Relaxed structures: Ba2NbSnO6

Biaxial strain was applied to Ba2NbSnO6 in the (110) plane. Positive strain is tensile. The atoms and the rest of the lattice relaxed, so that the only stress is the imposed one.

Ba2NbSnO6 (P4/mmm), -0.8% biaxial strain in the (110) plane, relaxed in PBE (VASP):
{"group": "Cmmm", "cell": {"a": 5.882, "b": 5.958, "c": 8.377}, "sites": [["Ba", "4l", 0, 0.5, 0.2502], ["Nb", "2a", 0, 0, 0], ["O", "4e", 0.25, 0.25, 0], ["O", "4f", 0.25, 0.25, 0.5], ["O", "4k", 0, 0, 0.2341], ["Sn", "2d", 0, 0, 0.5]]}

Ba2NbSnO6 (P4/mmm), +0.8% biaxial strain in the (110) plane, relaxed in PBE (VASP):
{"group": "Cmmm", "cell": {"a": 5.902, "b": 5.977, "c": 8.512}, "sites": [["Ba", "4l", 0, 0.5, 0.2511], ["Nb", "2a", 0, 0, 0], ["O", "4e", 0.25, 0.25, 0], ["O", "4f", 0.25, 0.25, 0.5], ["O", "4k", 0, 0, 0.2311], ["Sn", "2d", 0, 0, 0.5]]}

Ba2NbSnO6 (P4/mmm), +1.6% biaxial strain in the (110) plane, relaxed in PBE (VASP):
{"group": "Cmmm", "cell": {"a": 5.873, "b": 6.025, "c": 8.58}, "sites": [["Ba", "4l", 0, 0.5, 0.2513], ["Nb", "2a", 0, 0, 0], ["O", "4e", 0.25, 0.25, 0], ["O", "4f", 0.25, 0.25, 0.5], ["O", "4k", 0, 0, 0.2297], ["Sn", "2d", 0, 0, 0.5]]}

Ba2NbSnO6 (P4/mmm), +1.6% biaxial strain in the (110) plane, other dimensions held, relaxed in PBE (VASP):
{"group": "Cmmm", "cell": {"a": 5.93, "b": 6.025, "c": 8.58}, "sites": [["Ba", "4l", 0, 0.5, 0.2514], ["Nb", "2a", 0, 0, 0], ["O", "4e", 0.25, 0.25, 0], ["O", "4f", 0.25, 0.25, 0.5], ["O", "4k", 0, 0, 0.2293], ["Sn", "2d", 0, 0, 0.5]]}
